Relaxed structures: CoPtPdCu

In CoPtPdCu, one Cu atom in 8 was replaced by Li, Fe or Ga. All runs used one cell of 32 atoms, in which the atoms and the lattice relaxed.

Li substituting for Cu in CoPtPdCu (P4mm), 1 in 8, spin-polarized, relaxed in r2SCAN:
{"group": "I4mm", "cell": {"a": 7.699, "c": 14.351}, "sites": [["Co", "2a", 0, 0, 0.501], ["Co", "2a", 0, 0, 0.9985], ["Co", "4b", 0, 0.5, 0.0004], ["Co", "8c", 0.2496, 0.2496, 0], ["Cu", "2a", 0, 0, 0.2502], ["Cu", "4b", 0, 0.5, 0.25], ["Cu", "8c", 0.2483, 0.2483, 0.25], ["Li", "2a", 0, 0, 0.7505], ["Pd", "8d", 0, 0.2499, 0.1243], ["Pd", "8d", 0, 0.2503, 0.6246], ["Pt", "8d", 0, 0.2498, 0.8761], ["Pt", "8d", 0, 0.2502, 0.3771]]}

Li substituting for Cu in CoPtPdCu (P4mm), 1 in 8, spin-polarized, relaxed in PBEsol:
{"group": "I4mm", "cell": {"a": 7.636, "c": 14.252}, "sites": [["Co", "2a", 0, 0, 0.5009], ["Co", "2a", 0, 0, 0.9992], ["Co", "4b", 0, 0.5, 0.0003], ["Co", "8c", 0.25, 0.25, 0.0002], ["Cu", "2a", 0, 0, 0.25], ["Cu", "4b", 0, 0.5, 0.2499], ["Cu", "8c", 0.2488, 0.2488, 0.2499], ["Li", "2a", 0, 0, 0.7498], ["Pd", "8d", 0, 0.2499, 0.1233], ["Pd", "8d", 0, 0.2504, 0.6236], ["Pt", "8d", 0, 0.2497, 0.8773], ["Pt", "8d", 0, 0.2501, 0.378]]}

Fe substituting for Cu in CoPtPdCu (P4mm), 1 in 8, spin-polarized, relaxed in r2SCAN:
{"group": "I4mm", "cell": {"a": 7.706, "c": 14.385}, "sites": [["Co", "2a", 0, 0, 0.5006], ["Co", "2a", 0, 0, 0.9995], ["Co", "4b", 0, 0.5, 0.0001], ["Co", "8c", 0.2499, 0.2499, 0.0002], ["Cu", "2a", 0, 0, 0.25], ["Cu", "4b", 0, 0.5, 0.2498], ["Cu", "8c", 0.2478, 0.2478, 0.2499], ["Fe", "2a", 0, 0, 0.7506], ["Pd", "8d", 0, 0.2495, 0.6256], ["Pd", "8d", 0, 0.25, 0.1239], ["Pt", "8d", 0, 0.2494, 0.8754], ["Pt", "8d", 0, 0.2501, 0.3772]]}

Fe substituting for Cu in CoPtPdCu (P4mm), 1 in 8, spin-polarized, relaxed in PBEsol:
{"group": "I4mm", "cell": {"a": 7.626, "c": 14.324}, "sites": [["Co", "2a", 0, 0, 0.0004], ["Co", "2a", 0, 0, 0.5], ["Co", "4b", 0, 0.5, 0.0003], ["Co", "8c", 0.25, 0.25, 0.0002], ["Cu", "2a", 0, 0, 0.2499], ["Cu", "4b", 0, 0.5, 0.2498], ["Cu", "8c", 0.249, 0.249, 0.2498], ["Fe", "2a", 0, 0, 0.75], ["Pd", "8d", 0, 0.2493, 0.6242], ["Pd", "8d", 0, 0.2501, 0.123], ["Pt", "8d", 0, 0.2491, 0.8768], ["Pt", "8d", 0, 0.2502, 0.3782]]}

Ga substituting for Cu in CoPtPdCu (P4mm), 1 in 8, spin-polarized, relaxed in r2SCAN:
{"group": "I4mm", "cell": {"a": 7.723, "c": 14.336}, "sites": [["Co", "2a", 0, 0, 0.5006], ["Co", "2a", 0, 0, 0.9993], ["Co", "4b", 0, 0.5, 0.0004], ["Co", "8c", 0.2494, 0.2494, 0], ["Cu", "2a", 0, 0, 0.25], ["Cu", "4b", 0, 0.5, 0.2497], ["Cu", "8c", 0.2446, 0.2446, 0.2499], ["Ga", "2a", 0, 0, 0.7497], ["Pd", "8d", 0, 0.2498, 0.1234], ["Pd", "8d", 0, 0.2502, 0.626], ["Pt", "8d", 0, 0.2499, 0.3779], ["Pt", "8d", 0, 0.2508, 0.8751]]}

Ga substituting for Cu in CoPtPdCu (P4mm), 1 in 8, spin-polarized, relaxed in PBEsol:
{"group": "I4mm", "cell": {"a": 7.661, "c": 14.241}, "sites": [["Co", "2a", 0, 0, 0.5007], ["Co", "2a", 0, 0, 0.9996], ["Co", "4b", 0, 0.5, 0.0003], ["Co", "8c", 0.2496, 0.2496, 0.0002], ["Cu", "2a", 0, 0, 0.2498], ["Cu", "4b", 0, 0.5, 0.2498], ["Cu", "8c", 0.2452, 0.2452, 0.2499], ["Ga", "2a", 0, 0, 0.7487], ["Pd", "8d", 0, 0.2498, 0.1225], ["Pd", "8d", 0, 0.2504, 0.6246], ["Pt", "8d", 0, 0.2498, 0.3787], ["Pt", "8d", 0, 0.2506, 0.8766]]}
